Relaxed structures: Co3Cu4Al

The amount of Pt in Co3Cu4Al was varied, by putting it in place of one Co atom (site 2 of 3) in cells of 32 and 16 atoms. In each cell the atoms and the lattice relaxed.

Pt substituting for Co (site 2 of 3) in Co3Cu4Al (P3m1), 8.33% Pt, spin-polarized, relaxed in PBEsol (VASP):
{"group": "P3m1", "cell": {"a": 5.104, "c": 16.454}, "sites": [["Al", "1a", 0, 0, 0.2487], ["Al", "3d", 0.0004, 0.5002, 0.2499], ["Co", "1a", 0, 0, 0.9968], ["Co", "1c", "2/3", "1/3", 0.6237], ["Co", "3d", 0.1712, 0.3425, 0.6252], ["Co", "3d", 0.5001, 0.0001, 0.5085], ["Co", "3d", 0.5002, 0.0005, 0.9969], ["Cu", "1a", 0, 0, 0.7478], ["Cu", "1b", "1/3", "2/3", 0.3802], ["Cu", "1b", "1/3", "2/3", 0.8741], ["Cu", "1c", "2/3", "1/3", 0.1216], ["Cu", "3d", 0.1668, 0.3336, 0.121], ["Cu", "3d", 0.3329, 0.1665, 0.8738], ["Cu", "3d", 0.3373, 0.1687, 0.3767], ["Cu", "3d", 0.5002, 0.0004, 0.7489], ["Pt", "1a", 0, 0, 0.5042]]}

Pt substituting for Co (site 2 of 3) in Co3Cu4Al (P3m1), 16.7% Pt, spin-polarized, relaxed in PBEsol (VASP):
16
Lattice="2.5771 0 0 -1.2885 2.2318 0 0 0 32.8874" pbc="T T T"
Cu 0 1.488 1.872
Al 0 0 3.969
Cu 1.289 0.744 6.049
Pt 0 0 8.296
Co 0 1.488 10.44
Cu 0 0 12.445
Cu 1.289 0.744 14.493
Co 0 0 16.504
Cu 0 1.488 18.535
Al 0 0 20.639
Cu 1.289 0.744 22.735
Co 0 0 24.794
Co 0 1.488 26.649
Cu 0 0 28.675
Cu 1.289 0.744 30.72
Co 0 0 32.729
